Relaxed structures: Cu2ZnSnS4

One point defect at a time was put into Cu2ZnSnS4: Cu vacancy; Sn vacancy. The perfect cell has 32 atoms. Its lattice was held, and the atoms relaxed.

A neutral Cu vacancy in Cu2ZnSnS4 (I-42m), 32-atom cell, relaxed in PBEsol (GPAW):
{"group": "I-4", "cell": {"a": 7.607, "c": 21.559}, "sites": [["Cu", "2a", 0, 0, 0], ["Cu", "2b", 0, 0, 0.5], ["Cu", "2d", 0, 0.5, 0.75], ["Cu", "4e", 0, 0, 0.2467], ["Cu", "4f", 0, 0.5, 0.0007], ["S", "8g", 0.0075, 0.258, 0.1937], ["S", "8g", 0.008, 0.7508, 0.4414], ["S", "8g", 0.0088, 0.2483, 0.6921], ["S", "8g", 0.0089, 0.7492, 0.9419], ["Sn", "8g", 0.2448, 0.7511, 0.1267], ["Zn", "8g", 0.2438, 0.2492, 0.1265]]}

A neutral Sn vacancy in Cu2ZnSnS4 (I-42m), 32-atom cell, relaxed in PBEsol (GPAW):
{"group": "I-4m2", "cell": {"a": 7.607, "c": 21.559}, "sites": [["Cu", "16j", 0.2372, 0.2504, 0.3793], ["S", "8i", 0, 0.2407, 0.682], ["S", "8i", 0, 0.2422, 0.1811], ["S", "8i", 0, 0.2444, 0.4391], ["S", "8i", 0, 0.2608, 0.9332], ["Sn", "2a", 0, 0, 0], ["Sn", "2c", 0, 0.5, 0.25], ["Sn", "2d", 0, 0.5, 0.75], ["Zn", "4e", 0, 0, 0.2496], ["Zn", "4f", 0, 0.5, 0.0068]]}
